W4NbMo3 (Cm)

This crystal was modelled from WMo (P21/m) by replacing 25% of the Mo by Nb in an ordered pattern.

How was it computed?
Structure relaxed by r2SCAN in a DFT program. Relaxed separately: the hybrid HSE06 and PBEsol.

Computing times, on virtual CPUs of a shared AMD EPYC server
Method | k-points | One run
r2SCAN | 9×9×8 | 2.8 min on 1 CPU
PBEsol | 9×9×8 | 2 min on 1 CPU
HSE06 | 7×7×7 | 1.7 min on 8 CPUs
One run is the wall time to compute the 8-atom cell from scratch, at fixed geometry with those k-points, plus any analysis of its bands, orbitals and charges, which differs between methods.

HSE06 tends to make a metal's bands too wide and its moments too large, so a GGA is often nearer to measurement. The density of states is a broadened average over interpolated bands, and can be 20% or more from the value at the Fermi level itself.

What does the calculation predict?
Property | Method and value
Formation energy (eV/atom) | r2SCAN gives −0.044, HSE06 gives −0.056, PBEsol gives −0.046
Volume per atom (Å³) | r2SCAN gives 16.03, HSE06 gives 15.85, PBEsol gives 15.74
Bulk modulus (GPa) | PBEsol gives 289
Density of states within 0.4 eV of E_F (states/eV per atom) | r2SCAN gives 0.45, HSE06 gives 0.35, PBEsol gives 0.49
Shear modulus (GPa) | PBEsol gives 134
Debye temperature from elasticity (K) | PBEsol gives 400

It has no band gap in r2SCAN, and the states at the Fermi level are mainly W d and Mo d. It has none in HSE06 either. The machine-learned potential SevenNet-l3i5 disagrees on the shear modulus, giving 68 GPa.

What is known of its stability?
At 0 K, r2SCAN finds no imaginary vibration at the zone centre. Its r2SCAN energy of mixing from WMo and WNb in the P21/m structure is −33 meV/atom.

Where are the atoms?
The crystal is monoclinic (Cm). Its primitive cell in POSCAR format:
W4NbMo3
1.0
2.7424 4.4921 -0.0018
2.7424 -4.4921 -0.0018
-1.8414 0 -5.2023
Nb Mo W
1 3 4
Direct
0.998 0.748 0.1243
0.4988 0.2488 0.1253
0.4993 0.7514 0.874
0.0014 0.2493 0.874
0.0013 0.7513 0.6244
0.5007 0.2507 0.6243
0.5019 0.7488 0.3768
0.9988 0.2519 0.3768